Crystal record: NiAu5In2 (Pmm2)

NiAu5In2 was built from CoAu5In2 (Pmm2; itself made from Au3In by substitution) by replacing Co by Ni.

How was it computed?
VASP relaxed the cell in r2SCAN, with PBE PAW potentials (Ni, In_d, Au), a 500 eV cutoff, Gaussian smearing of 0.1 eV. A copy was also relaxed with PBEsol (VASP) and the machine-learned potential MACE-MPA-0.

Computing times, on virtual CPUs of a shared Intel Xeon server
Method | k-points | One run
r2SCAN (VASP) | 8×7×8 | not given
PBEsol (VASP) | 8×7×8 | not given
r2SCAN-L (VASP) | 8×7×8 | not given
MACE-MPA-0 | n/a | under 1 s on 1 CPU
PBEsol+DMFT (w2dynamics) | 8×8×6 | 12 min on 8 CPUs
One run is the wall time to compute the 8-atom cell from scratch, at fixed geometry with those k-points, plus any analysis of its bands, orbitals and charges, which differs between methods. DMFT's k-points and times are for primitive cells, which can have fewer atoms, and one run covers its bands and all the iterations of its loop.

The properties listed below are for a state with no moment on Ni. The density of states is a broadened average over interpolated bands, and can be 20% or more from the value at the Fermi level itself.

What does the calculation predict?
Property | Method and value
Formation energy (eV/atom) | r2SCAN gives −0.097, PBEsol gives −0.106, MACE-MPA-0 gives −0.083
Volume per atom (Å³) | r2SCAN gives 17.46, PBEsol gives 17.00, MACE-MPA-0 gives 18.00
Bulk modulus (GPa) | MACE-MPA-0 gives 110
Density of states at E_F (states/eV per atom) | r2SCAN gives 0.38, PBEsol gives 0.39

It has no band gap in r2SCAN, and the states at the Fermi level are mainly Ni d and Au d. Dynamical mean-field theory (PBEsol+DMFT in w2dynamics; U = 8.5 eV and J = 0.93 eV on Ni d) describes the paramagnet at 600 K. Such results depend on U and J. The paramagnet is a Fermi liquid. It has a mass enhancement of 1.4 and no large unscreened d moment.

What is known of its stability?
At 0 K, MACE-MPA-0 finds no imaginary vibration in a supercell of 64 atoms.

Where are the atoms?
data_NiAu5In2
_symmetry_space_group_name_H-M 'Pmm2'
_symmetry_Int_Tables_number 25
_cell_length_a 4.694
_cell_length_b 5.926
_cell_length_c 5.02
_cell_angle_alpha 90
_cell_angle_beta 90
_cell_angle_gamma 90
loop_
_atom_site_label
_atom_site_fract_x
_atom_site_fract_y
_atom_site_fract_z
Ni1 0.5 0 0.3337
In1 0.5 0.5 0.3255
In2 0 0 0.654
Au1 0 0.5 0.677
Au2 0 0.2418 0.1741
Au3 0.5 0.2382 0.8309